Relaxed structures: TiPtSi2

Films of TiPtSi2 with (100) faces were cut to different thicknesses. Each has the bulk's composition, and bare surfaces. Indices refer to the conventional cell of the ordered crystal (Pmn21). The in-plane lattice was held at the bulk's, and all atoms relaxed.

The (100) surface of TiPtSi2 (Pmn21), 3.5 Å film, relaxed in PBEsol (GPAW):
8
Lattice="5.4686 0 0 0 6.2426 0 0 0 14.7727" pbc="T T F"
Ti 4.121 4.294 6.427
Si 5.183 0.337 6.538
Si 2.034 2.765 6.619
Pt 1.474 5.089 7.005
Pt 3.994 1.967 7.768
Si 0.286 3.459 8.235
Si 3.434 5.886 8.153
Ti 1.348 1.173 8.346

The (100) surface of TiPtSi2 (Pmn21), 5.3 Å film, relaxed in PBEsol (GPAW):
12
Lattice="5.4686 0 0 0 6.2426 0 0 0 16.5455" pbc="T T F"
Si 4.914 0.419 6.355
Ti 4.184 4.289 6.533
Si 2.21 2.665 6.667
Pt 1.5 5.092 6.708
Ti 1.117 1.024 8.273
Pt 4.027 2.027 8.273
Si 0.507 3.591 8.273
Si 3.399 5.886 8.273
Pt 1.5 5.092 9.838
Si 2.21 2.665 9.879
Ti 4.184 4.289 10.012
Si 4.914 0.419 10.191

The (100) surface of TiPtSi2 (Pmn21), 7.1 Å film, relaxed in PBEsol (GPAW):
16
Lattice="5.4686 0 0 0 6.2426 0 0 0 18.3182" pbc="T T F"
Si 4.963 0.374 6.445
Ti 4.162 4.274 6.507
Si 2.151 2.705 6.59
Pt 1.458 5.103 6.731
Pt 4.05 2.02 8.137
Ti 1.237 1.084 8.245
Si 0.561 3.586 8.292
Si 3.314 5.823 8.265
Si 4.907 0.465 10.026
Si 2.155 2.702 10.053
Ti 4.231 4.206 10.074
Pt 1.418 5.141 10.181
Pt 4.011 1.981 11.587
Si 3.317 5.827 11.728
Ti 1.307 1.153 11.811
Si 0.505 3.495 11.873
